Computed properties of Ge2Ni2S5 (P-3m1)

Ge2Ni2S5 was derived from Ge2Ti2Te5 (P-3m1; itself made from Ge2Sb2Te5 by substitution) by replacing Te by S, then replacing Ti by Ni.

VASP relaxed the cell in rev-vdW-DF2, with PBE PAW potentials (S, Ni, Ge_d), a 500 eV cutoff, Gaussian smearing of 0.1 eV.

Computing times, on virtual CPUs of a shared server
Method | k-points | One run
rev-vdW-DF2 (VASP) | 10×10×2 | not given
r2SCAN (GPAW) | 10×10×2 | 3.6 min on 6 CPUs
One run is the wall time to compute the 9-atom cell from scratch, at fixed geometry with those k-points, plus any analysis of its bands, orbitals and charges, which differs between methods.

The cell's proportions changed by 30% as it relaxed. The density of states is a broadened average over interpolated bands, and can be 20% or more from the value at the Fermi level itself. The properties listed below are for a state with no moment on Ni. The formation energy's elemental references include the S8 molecule.

{"space_group": "P-3m1 (No. 164)", "abc_angstrom": [3.495, 3.495, 13.721], "angles": [90, 90, 120], "sites": [["Ni", "2c", 0, 0, 0.3429], ["Ge", "2d", 0.6667, 0.3333, 0.1226], ["S", "1a", 0, 0, 0], ["S", "2d", 0.3333, 0.6667, 0.2466], ["S", "2d", 0.6667, 0.3333, 0.4217]]}

Formation energy (eV/atom): rev-vdW-DF2 gives −0.305
Volume per atom (Å³): rev-vdW-DF2 gives 16.13
Density of states at E_F (states/eV per atom): rev-vdW-DF2 gives 0.55

It has no band gap in rev-vdW-DF2, and the states at the Fermi level are mainly Ni d and S p.